Relaxed structures: Nb5Te

One point defect at a time was put into Nb5Te: Nb vacancy (site 3 of 3); Te vacancy. The perfect cell has 24 atoms. Its lattice was held, and the atoms relaxed.

Nb5Te (Cmmm), relaxed in PBEsol:
{"group": "Cmmm", "cell": {"a": 4.538, "b": 13.747, "c": 3.458}, "sites": [["Nb", "2a", 0, 0, 0], ["Nb", "4i", 0, 0.3276, 0], ["Nb", "4j", 0, 0.1643, 0.5], ["Te", "2c", 0, 0.5, 0.5]]}

A neutral Nb vacancy (site 3 of 3) in Nb5Te (Cmmm), 24-atom cell, relaxed in r2SCAN:
23
Lattice="2.2936 6.8859 -3.5138 -2.2936 6.8859 3.5138 4.5873 0 7.0275" pbc="T T T"
Nb 0.008 4.496 -0.01
Nb 2.303 6.952 0.014
Nb 0.075 9.275 0.048
Nb 0 2.247 1.688
Nb 2.294 4.645 1.757
Te 0.005 6.855 1.755
Te 4.583 6.855 1.759
Nb -0.015 11.543 1.761
Nb 0.013 4.451 3.547
Nb 4.579 4.496 3.524
Nb -2.288 6.875 3.508
Nb 2.284 6.952 3.5
Nb 0.067 9.271 3.476
Nb 4.513 9.275 3.466
Nb 2.28 11.336 3.481
Nb 2.226 2.385 3.551
Nb 4.587 2.256 5.271
Nb 2.309 4.657 5.266
Te 0 6.854 5.271
Te 4.587 6.923 5.271
Nb 2.293 9.133 5.34
Nb 4.587 11.505 5.271
Nb 2.288 6.875 7.034

A neutral Nb vacancy (site 3 of 3) in Nb5Te (Cmmm), 24-atom cell, relaxed in PBEsol:
23
Lattice="2.2691 6.8735 -3.4584 -2.2691 6.8735 3.4584 4.5384 0 6.917" pbc="T T T"
Nb 0.007 4.485 -0.01
Nb 2.276 6.939 0.022
Nb 0.073 9.264 0.053
Nb 0 2.249 1.66
Nb 2.269 4.625 1.729
Te -0.003 6.835 1.726
Te 4.541 6.835 1.732
Nb -0.017 11.515 1.735
Nb 2.262 6.939 3.437
Nb 0.072 9.258 3.419
Nb 4.465 9.264 3.406
Nb 2.258 11.318 3.426
Nb 2.197 2.384 3.498
Nb 0.012 4.444 3.491
Nb 4.531 4.485 3.469
Nb -2.264 6.864 3.456
Nb 4.538 2.257 5.188
Nb 2.286 4.641 5.182
Te 0 6.847 5.188
Te 4.538 6.921 5.188
Nb 4.538 11.478 5.188
Nb 2.269 9.122 5.257
Nb 2.264 6.864 6.92

A neutral Te vacancy in Nb5Te (Cmmm), 24-atom cell, relaxed in r2SCAN:
{"group": "C2/m", "cell": {"a": 8.392, "b": 13.772, "c": 8.392, "beta": 113.73}, "sites": [["Nb", "4g", 0, 0.3373, 0], ["Nb", "4h", 0, 0.1607, 0.5], ["Nb", "4i", 0.1226, 0, 0.357], ["Nb", "4i", 0.1424, 0.5, 0.8766], ["Nb", "8j", 0.12, 0.17, 0.8806], ["Nb", "8j", 0.1267, 0.3284, 0.3739], ["Nb", "8j", 0.2457, 0.3338, 0.748], ["Te", "2d", 0, 0.5, 0.5], ["Te", "4i", 0.2486, 0, 0.7535]]}

A neutral Te vacancy in Nb5Te (Cmmm), 24-atom cell, relaxed in PBEsol:
{"group": "C2/m", "cell": {"a": 8.273, "b": 13.747, "c": 8.273, "beta": 113.46}, "sites": [["Nb", "4g", 0, 0.3369, 0], ["Nb", "4h", 0, 0.1611, 0.5], ["Nb", "4i", 0.1218, 0, 0.3565], ["Nb", "4i", 0.1428, 0.5, 0.8773], ["Nb", "8j", 0.1202, 0.1694, 0.8803], ["Nb", "8j", 0.1261, 0.3283, 0.3739], ["Nb", "8j", 0.2461, 0.3334, 0.7485], ["Te", "2d", 0, 0.5, 0.5], ["Te", "4i", 0.25, 0.5, 0.2479]]}
